Relaxed structures: Ge

The amount of N in Ge was varied, by putting it in place of one Ge atom in cells of 54, 32 and 16 atoms. In each cell the atoms and the lattice relaxed.

N substituting for Ge in Ge (Fd-3m), 1.85% N, relaxed in PBE (GPAW):
{"group": "F-43m", "cell": {"a": 17.192}, "sites": [["Ge", "4c", 0.25, 0.25, 0.25], ["Ge", "16e", 0.0729, 0.0729, 0.9271], ["Ge", "16e", 0.0833, 0.0833, 0.5833], ["Ge", "16e", 0.1667, 0.1667, 0.3333], ["Ge", "16e", 0.1667, 0.1667, 0.6667], ["Ge", "24f", 0, 0, 0.333], ["Ge", "24g", 0.0834, 0.25, 0.75], ["Ge", "48h", 0.0003, 0.164, 0.164], ["Ge", "48h", 0.0836, 0.0836, 0.2499], ["N", "4a", 0, 0, 0]]}

N substituting for Ge in Ge (Fd-3m), 3.12% N, relaxed in PBE (GPAW):
{"group": "I-43m", "cell": {"a": 11.414}, "sites": [["Ge", "6b", 0, 0, 0.5], ["Ge", "8c", 0.1083, 0.1083, 0.8917], ["Ge", "24g", 0.002, 0.2445, 0.2445], ["Ge", "24g", 0.1244, 0.3719, 0.6281], ["N", "2a", 0, 0, 0]]}

N substituting for Ge in Ge (Fd-3m), 6.25% N, spin-polarized, relaxed in PBE (GPAW):
{"group": "F-43m", "cell": {"a": 11.295}, "sites": [["Ge", "4b", 0, 0, 0.5], ["Ge", "16e", 0.1128, 0.1128, 0.8872], ["Ge", "16e", 0.1256, 0.1256, 0.3744], ["Ge", "24g", 0.0009, 0.25, 0.75], ["N", "4a", 0, 0, 0]]}
